Trigonal Hg3Zn3TeSe5 from first principles

This crystal was modelled from HgZnS2 (P3m1; itself made from HgS by substitution) by replacing S by Se, then replacing 16.7% of the Se by Te in an ordered pattern.

PBEsol: plane-wave DFT (VASP), gave the structure
PBE0: hybrid DFT (VASP), at the PBEsol geometry
PET-MAD-S 1.6: machine-learned potential, relaxed for itself
mBJ: DFT with a model potential (VASP), at the PBEsol geometry

Computing times, on virtual CPUs of a shared server
Method | k-points | One run
PBEsol (VASP) | 4×4×4 | 2.7 min on 2 CPUs
mBJ (VASP) | 4×4×4 | 2.8 min on 6 CPUs
PBE0 (VASP) | 2×3×3 | 13 min on 8 CPUs
PET-MAD-S 1.6 | n/a | under 1 s on 1 CPU
One run is the wall time to compute the 12-atom cell from scratch, at fixed geometry with those k-points, plus any analysis of its bands, orbitals and charges, which differs between methods.

Spin-orbit coupling is left out of the properties listed below, though the crystal holds Hg and Te.

Trigonal, P31m (No. 157), with a = 7.272 Å, c = 6.936 Å
Te 1a (0, 0, 0.112)
Se 2b (1/3, 2/3, 0.108), 3c (0, 0.3393, 0.646)
Zn 3c (0, 0.3499, 0.998)
Hg 1a (0, 0, 0.511), 2b (1/3, 2/3, 0.488)

Zn has 3 Se at 2.44 to 2.49 and 1 Te at 2.66 Å.

At 0 K, PET-MAD-S 1.6 finds no imaginary vibration in a supercell of 24 atoms.

Property | Method and value
Band gap (eV) | PBEsol gives 0.00, PBE0 gives 1.48, mBJ gives 1.01
Formation energy (eV/atom) | PBEsol gives −0.372, PET-MAD-S 1.6 gives −0.505
Volume per atom (Å³) | PBEsol gives 26.47, PET-MAD-S 1.6 gives 27.04
Bulk modulus (GPa) | PET-MAD-S 1.6 gives 50

It has no band gap in PBEsol. Local-orbital PBE in the program CP2K has no result, as its relaxation didn't settle in 14 steps.